Relaxed structures: CrTiZrN3

Biaxial strain was applied to CrTiZrN3 in the (001) plane. Positive strain is tensile. Indices refer to the conventional cell of the ordered crystal (Imm2). The atoms and the rest of the lattice relaxed, so that the only stress is the imposed one.

CrTiZrN3 (Imm2), -0.5% biaxial strain in the (001) plane, spin-polarized, relaxed in PBE (Quantum ESPRESSO):
{"group": "Imm2", "cell": {"a": 3.059, "b": 4.374, "c": 9.191}, "sites": [["Cr", "2a", 0, 0, 0.9959], ["N", "2b", 0, 0.5, 0.3445], ["N", "2b", 0, 0.5, 0.6656], ["N", "2b", 0, 0.5, 0.991], ["Ti", "2a", 0, 0, 0.34], ["Zr", "2a", 0, 0, 0.663]]}

CrTiZrN3 (Imm2), +0.5% biaxial strain in the (001) plane, spin-polarized, relaxed in PBE (Quantum ESPRESSO):
{"group": "Imm2", "cell": {"a": 3.09, "b": 4.418, "c": 9.12}, "sites": [["Cr", "2a", 0, 0, 0.9963], ["N", "2b", 0, 0.5, 0.3444], ["N", "2b", 0, 0.5, 0.6654], ["N", "2b", 0, 0.5, 0.9913], ["Ti", "2a", 0, 0, 0.339], ["Zr", "2a", 0, 0, 0.6637]]}

CrTiZrN3 (Imm2), +1% biaxial strain in the (001) plane, spin-polarized, relaxed in PBE (Quantum ESPRESSO):
{"group": "Imm2", "cell": {"a": 3.105, "b": 4.44, "c": 9.09}, "sites": [["Cr", "2a", 0, 0, 0.9969], ["N", "2b", 0, 0.5, 0.3443], ["N", "2b", 0, 0.5, 0.6652], ["N", "2b", 0, 0.5, 0.9913], ["Ti", "2a", 0, 0, 0.3384], ["Zr", "2a", 0, 0, 0.6639]]}

CrTiZrN3 (Imm2), +1% biaxial strain in the (001) plane, other dimensions held, spin-polarized, relaxed in PBE (Quantum ESPRESSO):
{"group": "Imm2", "cell": {"a": 3.105, "b": 4.44, "c": 9.155}, "sites": [["Cr", "2a", 0, 0, 0.9962], ["N", "2b", 0, 0.5, 0.344], ["N", "2b", 0, 0.5, 0.6654], ["N", "2b", 0, 0.5, 0.9915], ["Ti", "2a", 0, 0, 0.3393], ["Zr", "2a", 0, 0, 0.6636]]}
